Relaxed structures: Mn2CoB2

In Mn2CoB2, every Co atom was replaced by Fe, Rh or Ir. Each began in the structure of Mn2CoB2, and the atoms and the lattice relaxed within its symmetry.

Mn2CoB2 (Cmmm), spin-polarized, relaxed in r2SCAN+rVV10:
{"group": "Cmmm", "cell": {"a": 2.931, "b": 10.533, "c": 2.949}, "sites": [["B", "4j", 0, 0.2959, 0.5], ["Co", "2c", 0, 0.5, 0.5], ["Mn", "4i", 0, 0.1372, 0]]}

Mn2FeB2 (Cmmm), spin-polarized, relaxed in PBEsol:
{"group": "Cmmm", "cell": {"a": 2.899, "b": 10.463, "c": 2.85}, "sites": [["B", "4j", 0, 0.2978, 0.5], ["Fe", "2c", 0, 0.5, 0.5], ["Mn", "4i", 0, 0.1419, 0]]}

Mn2FeB2 (Cmmm), spin-polarized, relaxed in r2SCAN+rVV10:
{"group": "Cmmm", "cell": {"a": 2.92, "b": 10.632, "c": 2.897}, "sites": [["B", "4j", 0, 0.2968, 0.5], ["Fe", "2c", 0, 0.5, 0.5], ["Mn", "4i", 0, 0.1403, 0]]}

Mn2RhB2 (Cmmm), spin-polarized, relaxed in PBEsol:
{"group": "Cmmm", "cell": {"a": 2.929, "b": 10.992, "c": 2.889}, "sites": [["B", "4j", 0, 0.2961, 0.5], ["Mn", "4i", 0, 0.1529, 0], ["Rh", "2c", 0, 0.5, 0.5]]}

Mn2RhB2 (Cmmm), spin-polarized, relaxed in r2SCAN+rVV10:
{"group": "Cmmm", "cell": {"a": 2.968, "b": 10.926, "c": 3.061}, "sites": [["B", "4j", 0, 0.2943, 0.5], ["Mn", "4i", 0, 0.1446, 0], ["Rh", "2c", 0, 0.5, 0.5]]}

Mn2IrB2 (Cmmm), spin-polarized, relaxed in PBEsol:
{"group": "Cmmm", "cell": {"a": 2.92, "b": 11.038, "c": 2.899}, "sites": [["B", "4j", 0, 0.296, 0.5], ["Ir", "2c", 0, 0.5, 0.5], ["Mn", "4i", 0, 0.1539, 0]]}

Mn2IrB2 (Cmmm), spin-polarized, relaxed in r2SCAN+rVV10:
{"group": "Cmmm", "cell": {"a": 2.965, "b": 10.936, "c": 3.077}, "sites": [["B", "4j", 0, 0.2948, 0.5], ["Ir", "2c", 0, 0.5, 0.5], ["Mn", "4i", 0, 0.1453, 0]]}

Mn2IrB2 (Cmmm), spin-polarized, relaxed in HSE06:
{"group": "Cmmm", "cell": {"a": 3.008, "b": 10.978, "c": 3.213}, "sites": [["B", "4j", 0, 0.2934, 0.5], ["Ir", "2c", 0, 0.5, 0.5], ["Mn", "4i", 0, 0.1391, 0]]}
